Relaxed structures: SnSi5C6

In SnSi5C6, one Sn atom in 4 was replaced by Ga, Sb or Bi. All runs used one cell of 48 atoms, in which the atoms and the lattice relaxed.

SnSi5C6 (P-4m2), relaxed in r2SCAN+SOC:
{"group": "P-4m2", "cell": {"a": 3.154, "c": 13.471}, "sites": [["C", "2g", 0, 0.5, 0.0795], ["C", "2g", 0, 0.5, 0.3951], ["C", "2g", 0, 0.5, 0.7613], ["Si", "1a", 0, 0, 0], ["Si", "2e", 0, 0, 0.3184], ["Si", "2f", 0.5, 0.5, 0.1591], ["Sn", "1c", 0.5, 0.5, 0.5]]}

Ga substituting for Sn in SnSi5C6 (P-4m2), 1 in 4, relaxed in r2SCAN:
{"group": "I-4m2", "cell": {"a": 6.266, "c": 27.004}, "sites": [["C", "8i", 0, 0.2487, 0.6199], ["C", "8i", 0, 0.2498, 0.4602], ["C", "8i", 0, 0.25, 0.8025], ["C", "8i", 0, 0.2501, 0.1194], ["C", "8i", 0, 0.2503, 0.9601], ["C", "8i", 0, 0.2606, 0.3009], ["Ga", "2c", 0, 0.5, 0.25], ["Si", "4e", 0, 0, 0.0796], ["Si", "4e", 0, 0, 0.4201], ["Si", "4f", 0, 0.5, 0.0796], ["Si", "4f", 0, 0.5, 0.5801], ["Si", "8g", 0.2499, 0.2499, 0.5], ["Si", "16j", 0.2483, 0.2512, 0.1599], ["Sn", "2d", 0, 0.5, 0.75], ["Sn", "4e", 0, 0, 0.2495]]}

Ga substituting for Sn in SnSi5C6 (P-4m2), 1 in 4, relaxed in PBEsol:
{"group": "I-4m2", "cell": {"a": 6.264, "c": 26.979}, "sites": [["C", "8i", 0, 0.2487, 0.62], ["C", "8i", 0, 0.2498, 0.4601], ["C", "8i", 0, 0.25, 0.8024], ["C", "8i", 0, 0.2501, 0.1194], ["C", "8i", 0, 0.2504, 0.9601], ["C", "8i", 0, 0.261, 0.3008], ["Ga", "2c", 0, 0.5, 0.25], ["Si", "4e", 0, 0, 0.0796], ["Si", "4e", 0, 0, 0.4201], ["Si", "4f", 0, 0.5, 0.0796], ["Si", "4f", 0, 0.5, 0.5801], ["Si", "8g", 0.2499, 0.2499, 0.5], ["Si", "16j", 0.2483, 0.2513, 0.1599], ["Sn", "2d", 0, 0.5, 0.75], ["Sn", "4e", 0, 0, 0.2496]]}

Ga substituting for Sn in SnSi5C6 (P-4m2), 1 in 4, relaxed in r2SCAN+SOC:
{"group": "I-4m2", "cell": {"a": 6.266, "c": 27.002}, "sites": [["C", "8i", 0, 0.2487, 0.62], ["C", "8i", 0, 0.2498, 0.4601], ["C", "8i", 0, 0.25, 0.8024], ["C", "8i", 0, 0.2501, 0.1194], ["C", "8i", 0, 0.2503, 0.9601], ["C", "8i", 0, 0.2606, 0.3009], ["Ga", "2c", 0, 0.5, 0.25], ["Si", "4e", 0, 0, 0.0796], ["Si", "4e", 0, 0, 0.4201], ["Si", "4f", 0, 0.5, 0.0796], ["Si", "4f", 0, 0.5, 0.5801], ["Si", "8g", 0.2499, 0.2499, 0.5], ["Si", "16j", 0.2483, 0.2511, 0.1599], ["Sn", "2d", 0, 0.5, 0.75], ["Sn", "4e", 0, 0, 0.2495]]}

Sb substituting for Sn in SnSi5C6 (P-4m2), 1 in 4, relaxed in r2SCAN:
{"group": "I-4m2", "cell": {"a": 6.306, "c": 26.939}, "sites": [["C", "8i", 0, 0.2485, 0.6197], ["C", "8i", 0, 0.25, 0.4602], ["C", "8i", 0, 0.2501, 0.9601], ["C", "8i", 0, 0.2503, 0.1194], ["C", "8i", 0, 0.2509, 0.8026], ["C", "8i", 0, 0.2515, 0.3017], ["Sb", "2c", 0, 0.5, 0.25], ["Si", "4e", 0, 0, 0.0794], ["Si", "4e", 0, 0, 0.4207], ["Si", "4f", 0, 0.5, 0.0793], ["Si", "4f", 0, 0.5, 0.5796], ["Si", "8g", 0.2499, 0.2499, 0.5], ["Si", "16j", 0.248, 0.2494, 0.8412], ["Sn", "2d", 0, 0.5, 0.75], ["Sn", "4e", 0, 0, 0.249]]}

Sb substituting for Sn in SnSi5C6 (P-4m2), 1 in 4, relaxed in PBEsol:
{"group": "I-4m2", "cell": {"a": 6.305, "c": 26.905}, "sites": [["C", "8i", 0, 0.2484, 0.6197], ["C", "8i", 0, 0.25, 0.4602], ["C", "8i", 0, 0.2501, 0.9601], ["C", "8i", 0, 0.2503, 0.1194], ["C", "8i", 0, 0.251, 0.8025], ["C", "8i", 0, 0.2514, 0.3016], ["Sb", "2c", 0, 0.5, 0.25], ["Si", "4e", 0, 0, 0.0794], ["Si", "4e", 0, 0, 0.4207], ["Si", "4f", 0, 0.5, 0.0793], ["Si", "4f", 0, 0.5, 0.5796], ["Si", "8g", 0.2499, 0.2499, 0.5], ["Si", "16j", 0.2481, 0.2494, 0.8412], ["Sn", "2d", 0, 0.5, 0.75], ["Sn", "4e", 0, 0, 0.249]]}

Sb substituting for Sn in SnSi5C6 (P-4m2), 1 in 4, relaxed in r2SCAN+SOC:
{"group": "I-4m2", "cell": {"a": 6.306, "c": 26.94}, "sites": [["C", "8i", 0, 0.2485, 0.6197], ["C", "8i", 0, 0.25, 0.4602], ["C", "8i", 0, 0.2501, 0.9601], ["C", "8i", 0, 0.2503, 0.1194], ["C", "8i", 0, 0.2509, 0.8026], ["C", "8i", 0, 0.2515, 0.3017], ["Sb", "2c", 0, 0.5, 0.25], ["Si", "4e", 0, 0, 0.0794], ["Si", "4e", 0, 0, 0.4207], ["Si", "4f", 0, 0.5, 0.0793], ["Si", "4f", 0, 0.5, 0.5796], ["Si", "8g", 0.2499, 0.2499, 0.5], ["Si", "16j", 0.248, 0.2494, 0.8412], ["Sn", "2d", 0, 0.5, 0.75], ["Sn", "4e", 0, 0, 0.249]]}

Bi substituting for Sn in SnSi5C6 (P-4m2), 1 in 4, relaxed in r2SCAN:
{"group": "I-4m2", "cell": {"a": 6.32, "c": 27.051}, "sites": [["Bi", "2c", 0, 0.5, 0.25], ["C", "8i", 0, 0.2408, 0.3046], ["C", "8i", 0, 0.2496, 0.119], ["C", "8i", 0, 0.2499, 0.9605], ["C", "8i", 0, 0.25, 0.4603], ["C", "8i", 0, 0.2507, 0.8026], ["C", "8i", 0, 0.2512, 0.6186], ["Si", "4e", 0, 0, 0.079], ["Si", "4e", 0, 0, 0.4209], ["Si", "4f", 0, 0.5, 0.0792], ["Si", "4f", 0, 0.5, 0.5787], ["Si", "8g", 0.2499, 0.2499, 0.5], ["Si", "16j", 0.247, 0.2509, 0.842], ["Sn", "2d", 0, 0.5, 0.75], ["Sn", "4e", 0, 0, 0.2494]]}

Bi substituting for Sn in SnSi5C6 (P-4m2), 1 in 4, relaxed in PBEsol:
{"group": "I-4m2", "cell": {"a": 6.319, "c": 27.0}, "sites": [["Bi", "2c", 0, 0.5, 0.25], ["C", "8i", 0, 0.2414, 0.3043], ["C", "8i", 0, 0.2497, 0.1191], ["C", "8i", 0, 0.2499, 0.9605], ["C", "8i", 0, 0.25, 0.4603], ["C", "8i", 0, 0.2508, 0.8026], ["C", "8i", 0, 0.2508, 0.6187], ["Si", "4e", 0, 0, 0.079], ["Si", "4e", 0, 0, 0.4209], ["Si", "4f", 0, 0.5, 0.0792], ["Si", "4f", 0, 0.5, 0.5787], ["Si", "8g", 0.2499, 0.2499, 0.5], ["Si", "16j", 0.2469, 0.2508, 0.842], ["Sn", "2d", 0, 0.5, 0.75], ["Sn", "4e", 0, 0, 0.2493]]}

Bi substituting for Sn in SnSi5C6 (P-4m2), 1 in 4, relaxed in r2SCAN+SOC:
{"group": "I-4m2", "cell": {"a": 6.319, "c": 27.05}, "sites": [["Bi", "2c", 0, 0.5, 0.25], ["C", "8i", 0, 0.2409, 0.3046], ["C", "8i", 0, 0.2495, 0.119], ["C", "8i", 0, 0.2499, 0.9605], ["C", "8i", 0, 0.25, 0.4603], ["C", "8i", 0, 0.2506, 0.8026], ["C", "8i", 0, 0.2511, 0.6187], ["Si", "4e", 0, 0, 0.079], ["Si", "4e", 0, 0, 0.4209], ["Si", "4f", 0, 0.5, 0.0792], ["Si", "4f", 0, 0.5, 0.5787], ["Si", "8g", 0.2499, 0.2499, 0.5], ["Si", "16j", 0.2469, 0.2508, 0.842], ["Sn", "2d", 0, 0.5, 0.75], ["Sn", "4e", 0, 0, 0.2494]]}
